Crystal record: Ba3HfZr2O9 (P4/mmm)

Ba3HfZr2O9 was modelled from Ba3HfTi2O9 (P4mm; itself made from BaTiO3 by substitution) by replacing Ti by Zr.

Structure relaxed by PBE in the program VASP. Relaxed separately: the machine-learned potential MACE-MPA-0.

Computing times, on virtual CPUs of a shared server
Method | k-points | One run
PBE (VASP) | 8×8×3 | 3.5 min on 4 CPUs
MACE-MPA-0 | n/a | under 1 s on 1 CPU
One run is the wall time to compute the 15-atom cell from scratch, at fixed geometry with those k-points, plus any analysis of its bands, orbitals and charges, which differs between methods.

{"space_group": "P4/mmm (No. 123)", "abc_angstrom": [4.224, 4.224, 12.675], "angles": [90, 90, 90], "sites": [["O", "4i", 0, 0.5, 0.1672], ["O", "1a", 0, 0, 0], ["O", "2g", 0, 0, 0.3348], ["O", "2e", 0, 0.5, 0.5], ["Zr", "2g", 0, 0, 0.1673], ["Ba", "1c", 0.5, 0.5, 0], ["Ba", "2h", 0.5, 0.5, 0.3343], ["Hf", "1b", 0, 0, 0.5]]}

Hf has 6 O at 2.09 to 2.11 Å; Zr has 6 O at 2.11 to 2.12 Å.

At 0 K, MACE-MPA-0 finds it unstable, with imaginary vibration in a supercell of 60 atoms (down to 40i cm⁻¹).

Property | PBE | MACE-MPA-0
Band gap (eV) | 3.18 | n/a
Formation energy (eV/atom) | −3.323 | −3.429
Volume per atom (Å³) | 15.08 | 15.24
Bulk modulus (GPa) | n/a | 153
Harmonic-mean electron mass (m_e) | 0.507 | n/a

In PBE the gap is indirect; the valence edge is mainly O p; the conduction edge is mainly Zr d.